Relaxed structures: TaVSi4

Biaxial strain was applied to TaVSi4 in the (100) plane. Positive strain is tensile. Indices refer to the conventional cell of the ordered crystal (P2). On the hexagonal axes of the simpler crystal in which V and Ta aren't told apart, (100) is of the type {10-10}. The atoms and the rest of the lattice relaxed, so that the only stress is the imposed one.

TaVSi4 (P2), relaxed in LDA:
{"group": "P2", "cell": {"a": 4.61, "b": 12.802, "c": 4.629, "beta": 119.65}, "sites": [["Si", "2e", 0.1564, 0.912, 0.3254], ["Si", "2e", 0.1577, 0.4181, 0.3173], ["Si", "2e", 0.1639, 0.5849, 0.8375], ["Si", "2e", 0.1655, 0.078, 0.8447], ["Si", "2e", 0.3216, 0.7534, 0.1532], ["Si", "2e", 0.324, 0.2537, 0.1564], ["Ta", "1b", 0, 0.2484, 0.5], ["Ta", "1d", 0.5, 0.0826, 0.5], ["Ta", "1d", 0.5, 0.5857, 0.5], ["V", "1b", 0, 0.7489, 0.5], ["V", "1c", 0.5, 0.4188, 0], ["V", "1c", 0.5, 0.9156, 0]]}

TaVSi4 (P2), -1% biaxial strain in the (100) plane, relaxed in LDA:
{"group": "P2", "cell": {"a": 4.582, "b": 12.675, "c": 4.614, "beta": 119.29}, "sites": [["Si", "2e", 0.1519, 0.2466, 0.32], ["Si", "2e", 0.1556, 0.9222, 0.8352], ["Si", "2e", 0.1562, 0.7463, 0.3241], ["Si", "2e", 0.163, 0.4152, 0.837], ["Si", "2e", 0.3176, 0.5818, 0.158], ["Si", "2e", 0.326, 0.088, 0.1567], ["Ta", "1c", 0.5, 0.7516, 0], ["Ta", "1d", 0.5, 0.4144, 0.5], ["Ta", "1d", 0.5, 0.9177, 0.5], ["V", "1b", 0, 0.0842, 0.5], ["V", "1b", 0, 0.5808, 0.5], ["V", "1c", 0.5, 0.2511, 0]]}

TaVSi4 (P2), +1% biaxial strain in the (100) plane, relaxed in LDA:
{"group": "P2", "cell": {"a": 4.607, "b": 12.931, "c": 4.642, "beta": 119.28}, "sites": [["Si", "2e", 0.1596, 0.5821, 0.317], ["Si", "2e", 0.1673, 0.7464, 0.8433], ["Si", "2e", 0.1686, 0.088, 0.3248], ["Si", "2e", 0.1686, 0.2466, 0.8455], ["Si", "2e", 0.3213, 0.9217, 0.155], ["Si", "2e", 0.3266, 0.4151, 0.1619], ["Ta", "1b", 0, 0.4142, 0.5], ["Ta", "1b", 0, 0.9171, 0.5], ["Ta", "1d", 0.5, 0.7516, 0.5], ["V", "1c", 0.5, 0.0846, 0], ["V", "1c", 0.5, 0.5815, 0], ["V", "1d", 0.5, 0.251, 0.5]]}

TaVSi4 (P2), +2% biaxial strain in the (100) plane, relaxed in LDA:
{"group": "P2", "cell": {"a": 4.606, "b": 13.059, "c": 4.641, "beta": 118.6}, "sites": [["Si", "2e", 0.1594, 0.5823, 0.3167], ["Si", "2e", 0.167, 0.7465, 0.843], ["Si", "2e", 0.1682, 0.088, 0.3242], ["Si", "2e", 0.1689, 0.2467, 0.8442], ["Si", "2e", 0.3216, 0.9215, 0.1547], ["Si", "2e", 0.3269, 0.415, 0.1614], ["Ta", "1b", 0, 0.4142, 0.5], ["Ta", "1b", 0, 0.9169, 0.5], ["Ta", "1d", 0.5, 0.7516, 0.5], ["V", "1c", 0.5, 0.0848, 0], ["V", "1c", 0.5, 0.5818, 0], ["V", "1d", 0.5, 0.251, 0.5]]}

TaVSi4 (P2), +2% biaxial strain in the (100) plane, other dimensions held, relaxed in LDA:
{"group": "P2", "cell": {"a": 4.633, "b": 13.059, "c": 4.667, "beta": 118.99}, "sites": [["Si", "2e", 0.1593, 0.5822, 0.3166], ["Si", "2e", 0.1671, 0.7465, 0.843], ["Si", "2e", 0.1683, 0.088, 0.3244], ["Si", "2e", 0.1686, 0.2467, 0.8448], ["Si", "2e", 0.3214, 0.9215, 0.1549], ["Si", "2e", 0.3268, 0.415, 0.1618], ["Ta", "1b", 0, 0.4143, 0.5], ["Ta", "1b", 0, 0.917, 0.5], ["Ta", "1d", 0.5, 0.7516, 0.5], ["V", "1c", 0.5, 0.0847, 0], ["V", "1c", 0.5, 0.5817, 0], ["V", "1d", 0.5, 0.251, 0.5]]}
